Relaxed structures: Ga2SiTe

One point defect at a time was put into Ga2SiTe: Ga vacancy; Te-on-Ga antisite. The perfect cell has 64 atoms. Its lattice was held, and the atoms relaxed.

Ga2SiTe (I-42d), relaxed in PBEsol:
{"group": "I-42d", "cell": {"a": 5.882, "c": 11.793}, "sites": [["Ga", "8d", 0.201, 0.25, 0.125], ["Si", "4a", 0, 0, 0], ["Te", "4b", 0, 0, 0.5]]}

A neutral Te-on-Ga antisite in Ga2SiTe (I-42d), 64-atom cell, relaxed in r2SCAN:
64
Lattice="0 -11.8154 0 -11.8154 0 0 0 0 -11.8284" pbc="T T T"
Te -8.838 -2.938 -11.827
Si -11.772 -0.036 -11.816
Ga -4.71 -7.408 -10.372
Ga -10.526 -7.335 -10.443
Ga -1.172 -4.453 -10.373
Ga -7.055 -4.424 -10.381
Ga -4.711 -1.49 -10.364
Ga -7.123 -10.448 -10.31
Ga -1.14 -10.373 -10.348
Ga -10.55 -1.462 -10.308
Si -0.074 -8.656 -9.006
Si -5.885 -8.918 -8.926
Te -8.839 -5.886 -8.895
Te -3.013 -5.848 -8.893
Si -11.795 -2.981 -8.91
Si -5.907 -2.949 -8.885
Te -2.933 -0.015 -8.871
Te -8.894 -11.793 -8.821
Ga -7.316 -7.655 -7.493
Ga -1.546 -1.917 -7.454
Ga -7.429 -1.761 -7.483
Ga -4.433 -10.058 -7.395
Ga -1.547 -7.6 -7.423
Ga -10.35 -4.133 -7.383
Ga -4.494 -4.14 -7.381
Te -10.888 -9.542 -6.84
Si -2.932 -8.894 -5.934
Te -5.907 -5.941 -5.918
Te 0.001 -5.898 -5.905
Si -8.828 -2.971 -5.943
Si -3.008 -2.999 -5.908
Te -5.917 -0.022 -5.944
Si -8.723 -8.65 -5.848
Te -0.231 -0.378 -5.711
Ga -7.688 -10.368 -4.476
Ga -4.116 -7.419 -4.452
Ga -1.8 -10.38 -4.419
Ga -10.007 -7.269 -4.351
Ga -7.661 -4.427 -4.444
Ga -1.774 -4.44 -4.435
Ga -10.022 -1.564 -4.41
Ga -4.126 -1.466 -4.436
Te -11.779 -8.883 -2.996
Te -5.915 -8.877 -2.981
Si -2.944 -5.935 -2.97
Te -5.883 -2.964 -2.972
Si -8.87 -0.015 -2.98
Si -2.977 -11.813 -2.919
Si -8.827 -5.827 -2.886
Te -0.002 -2.986 -2.926
Ga -10.332 -10.645 -1.484
Ga -4.447 -10.638 -1.453
Ga -7.362 -7.098 -1.483
Ga -1.447 -7.12 -1.515
Ga -4.411 -4.746 -1.491
Ga -7.367 -1.183 -1.507
Ga -1.47 -1.178 -1.465
Ga -10.33 -4.684 -1.436
Te -8.82 -8.894 -0.015
Te -2.912 -8.874 0.001
Si -11.813 -5.915 -0.035
Si -5.884 -5.926 -0.012
Te -2.937 -2.969 -0.012
Si -5.911 -0.017 0

A neutral Te-on-Ga antisite in Ga2SiTe (I-42d), 64-atom cell, relaxed in PBEsol:
64
Lattice="0 -11.7632 0 -11.7632 0 0 0 0 -11.7931" pbc="T T T"
Te -2.89 -8.836 -11.789
Te -8.794 -2.918 -11.787
Si -11.716 -0.043 -11.779
Si -5.89 -0.022 -11.79
Ga -10.459 -7.312 -10.41
Ga -7.026 -4.405 -10.352
Ga -7.11 -10.412 -10.274
Ga -1.136 -10.334 -10.313
Ga -4.676 -7.376 -10.343
Ga -1.174 -4.439 -10.343
Ga -4.678 -1.487 -10.338
Ga -10.484 -1.448 -10.269
Si -0.063 -8.628 -8.975
Si -5.854 -8.887 -8.91
Te -8.8 -5.853 -8.869
Te -3.008 -5.811 -8.864
Si -11.735 -2.97 -8.892
Si -5.886 -2.929 -8.86
Te -8.894 -11.69 -8.757
Te -2.925 -0.014 -8.847
Ga -7.288 -7.624 -7.489
Ga -1.547 -1.909 -7.454
Ga -7.408 -1.727 -7.476
Ga -4.417 -10.022 -7.369
Ga -1.542 -7.558 -7.413
Ga -10.31 -4.124 -7.356
Ga -4.49 -4.122 -7.345
Te -10.884 -9.507 -6.77
Si -2.914 -8.853 -5.923
Te -11.761 -5.885 -5.888
Te -5.891 -5.928 -5.9
Si -8.783 -2.955 -5.935
Si -2.989 -2.983 -5.888
Te -5.891 -0.03 -5.928
Si -8.683 -8.619 -5.838
Te -0.252 -0.395 -5.677
Ga -7.647 -10.326 -4.467
Ga -1.786 -10.323 -4.4
Ga -4.101 -7.387 -4.444
Ga -7.619 -4.405 -4.435
Ga -1.752 -4.421 -4.425
Ga -9.97 -1.559 -4.398
Ga -4.104 -1.451 -4.422
Ga -9.959 -7.237 -4.34
Te -11.718 -8.844 -2.993
Te -5.888 -8.839 -2.979
Si -2.929 -5.909 -2.964
Te -5.85 -2.952 -2.969
Si -8.829 -0.014 -2.969
Si -2.966 -11.75 -2.903
Si -8.789 -5.79 -2.874
Te 0 -2.969 -2.923
Ga -10.286 -10.592 -1.476
Ga -7.325 -7.072 -1.488
Ga -1.439 -7.1 -1.517
Ga -4.389 -4.718 -1.488
Ga -7.329 -1.189 -1.51
Ga -1.46 -1.177 -1.466
Ga -4.434 -10.577 -1.438
Ga -10.291 -4.654 -1.421
Te -8.769 -8.858 -0.021
Si -5.855 -5.902 -0.014
Si 0.001 -5.902 -0.029
Te -2.918 -2.957 -0.017
